Hexagonal Y2InC from first principles

This crystal was derived from Y2SnC (P63/mmc) by replacing Sn by In.

How was it computed?
r2SCAN: meta-GGA DFT (our DFT code), gave the structure
HSE06: hybrid DFT (our DFT code), relaxed for itself
PBEsol: plane-wave DFT (our DFT code), relaxed for itself

Computing times, on virtual CPUs of a shared AMD EPYC server
Method | k-points | One run
r2SCAN (our DFT code) | 13×13×3 | 47 s on 1 CPU
PBEsol (our DFT code) | 13×13×3 | 33 s on 1 CPU
MS0 (VASP) | 13×13×3 | not given
r2SCAN+SOC (our DFT code) | 13×13×3 | 44 s on 2 CPUs
HSE06 (our DFT code) | 11×11×3 | 30 s on 8 CPUs
HISS (our DFT code) | 11×11×3 | 29 s on 8 CPUs
One run is the wall time to compute the 8-atom cell from scratch, at fixed geometry with those k-points, plus any analysis of its bands, orbitals and charges, which differs between methods.

The formation energy's elemental references include diamond-cubic C. HSE06 tends to make a metal's bands too wide and its moments too large, so a GGA is often nearer to measurement. The density of states is a broadened average over interpolated bands, and can be 20% or more from the value at the Fermi level itself.

What does the calculation predict?
Formation energy (eV/atom): r2SCAN gives −0.579, HSE06 gives −0.535, PBEsol gives −0.439
Volume per atom (Å³): r2SCAN gives 22.98, HSE06 gives 23.01, PBEsol gives 22.19
Bulk modulus (GPa): r2SCAN gives 72, HSE06 gives 73, PBEsol gives 72
Density of states at E_F (states/eV per atom): r2SCAN gives 0.70, HSE06 gives 0.46, PBEsol gives 0.87
Shear modulus (GPa): r2SCAN gives 43, HSE06 gives 49, PBEsol gives 34

It has no band gap in r2SCAN, and the states at the Fermi level are mainly In p and Y d. It has none in HSE06 or HISS either.

What is known of its stability?
At 0 K, PBEsol finds no imaginary vibration at the zone centre.

Where are the atoms?
The crystal is hexagonal (P63/mmc). Its primitive cell in JSON:
{"lattice_angstrom": [[1.8062, 0.0, 3.1284], [1.8062, 0.0, -3.1284], [0.0, 16.2693, 0.0]], "species": ["C", "C", "Y", "Y", "Y", "Y", "In", "In"], "fractional": [[0.0, 0.0, 0.0], [0.0, 0.0, 0.5], [0.3333, 0.6667, 0.5831], [0.6667, 0.3333, 0.4169], [0.6667, 0.3333, 0.0831], [0.3333, 0.6667, 0.9169], [0.3333, 0.6667, 0.25], [0.6667, 0.3333, 0.75]]}